Relaxed structures: MgHg2Zn3Te6

In MgHg2Zn3Te6, every Te atom was replaced by S or Se. Each began in the structure of MgHg2Zn3Te6, and the atoms and the lattice relaxed within its symmetry.

MgHg2Zn3Te6 (P3m1), relaxed in LDA (VASP):
{"group": "P3m1", "cell": {"a": 4.381, "c": 21.732}, "sites": [["Hg", "1a", 0, 0, 0.8386], ["Hg", "1c", "2/3", "1/3", 0.3302], ["Mg", "1a", 0, 0, 0.5036], ["Te", "1a", 0, 0, 0.2801], ["Te", "1a", 0, 0, 0.6313], ["Te", "1a", 0, 0, 0.966], ["Te", "1c", "2/3", "1/3", 0.1233], ["Te", "1c", "2/3", "1/3", 0.4575], ["Te", "1c", "2/3", "1/3", 0.7882], ["Zn", "1a", 0, 0, 0.1601], ["Zn", "1c", "2/3", "1/3", 0.0026], ["Zn", "1c", "2/3", "1/3", 0.6683]]}

MgHg2Zn3S6 (P3m1), relaxed in PBEsol (our DFT code):
{"group": "P3m1", "cell": {"a": 3.928, "c": 19.491}, "sites": [["Hg", "1a", 0, 0, 0.8393], ["Hg", "1c", "2/3", "1/3", 0.3327], ["Mg", "1a", 0, 0, 0.5039], ["S", "1a", 0, 0, 0.2781], ["S", "1a", 0, 0, 0.6296], ["S", "1a", 0, 0, 0.968], ["S", "1c", "2/3", "1/3", 0.1235], ["S", "1c", "2/3", "1/3", 0.4609], ["S", "1c", "2/3", "1/3", 0.7847], ["Zn", "1a", 0, 0, 0.1593], ["Zn", "1c", "2/3", "1/3", 0.004], ["Zn", "1c", "2/3", "1/3", 0.666]]}

MgHg2Zn3S6 (P3m1), relaxed in LDA (VASP):
{"group": "P3m1", "cell": {"a": 3.89, "c": 19.358}, "sites": [["Hg", "1a", 0, 0, 0.8397], ["Hg", "1c", "2/3", "1/3", 0.3331], ["Mg", "1a", 0, 0, 0.5042], ["S", "1a", 0, 0, 0.2775], ["S", "1a", 0, 0, 0.6296], ["S", "1a", 0, 0, 0.9683], ["S", "1c", "2/3", "1/3", 0.1233], ["S", "1c", "2/3", "1/3", 0.4612], ["S", "1c", "2/3", "1/3", 0.7841], ["Zn", "1a", 0, 0, 0.1591], ["Zn", "1c", "2/3", "1/3", 0.0042], ["Zn", "1c", "2/3", "1/3", 0.6658]]}

MgHg2Zn3Se6 (P3m1), relaxed in PBEsol (our DFT code):
{"group": "P3m1", "cell": {"a": 4.123, "c": 20.427}, "sites": [["Hg", "1a", 0, 0, 0.8388], ["Hg", "1c", "2/3", "1/3", 0.332], ["Mg", "1a", 0, 0, 0.5035], ["Se", "1a", 0, 0, 0.2792], ["Se", "1a", 0, 0, 0.6299], ["Se", "1a", 0, 0, 0.9673], ["Se", "1c", "2/3", "1/3", 0.1236], ["Se", "1c", "2/3", "1/3", 0.4602], ["Se", "1c", "2/3", "1/3", 0.7858], ["Zn", "1a", 0, 0, 0.1596], ["Zn", "1c", "2/3", "1/3", 0.0035], ["Zn", "1c", "2/3", "1/3", 0.6664]]}

MgHg2Zn3Se6 (P3m1), relaxed in LDA (VASP):
{"group": "P3m1", "cell": {"a": 4.083, "c": 20.272}, "sites": [["Hg", "1a", 0, 0, 0.8391], ["Hg", "1c", "2/3", "1/3", 0.3323], ["Mg", "1a", 0, 0, 0.5038], ["Se", "1a", 0, 0, 0.2787], ["Se", "1a", 0, 0, 0.6299], ["Se", "1a", 0, 0, 0.9676], ["Se", "1c", "2/3", "1/3", 0.1235], ["Se", "1c", "2/3", "1/3", 0.4605], ["Se", "1c", "2/3", "1/3", 0.7854], ["Zn", "1a", 0, 0, 0.1594], ["Zn", "1c", "2/3", "1/3", 0.0036], ["Zn", "1c", "2/3", "1/3", 0.6663]]}
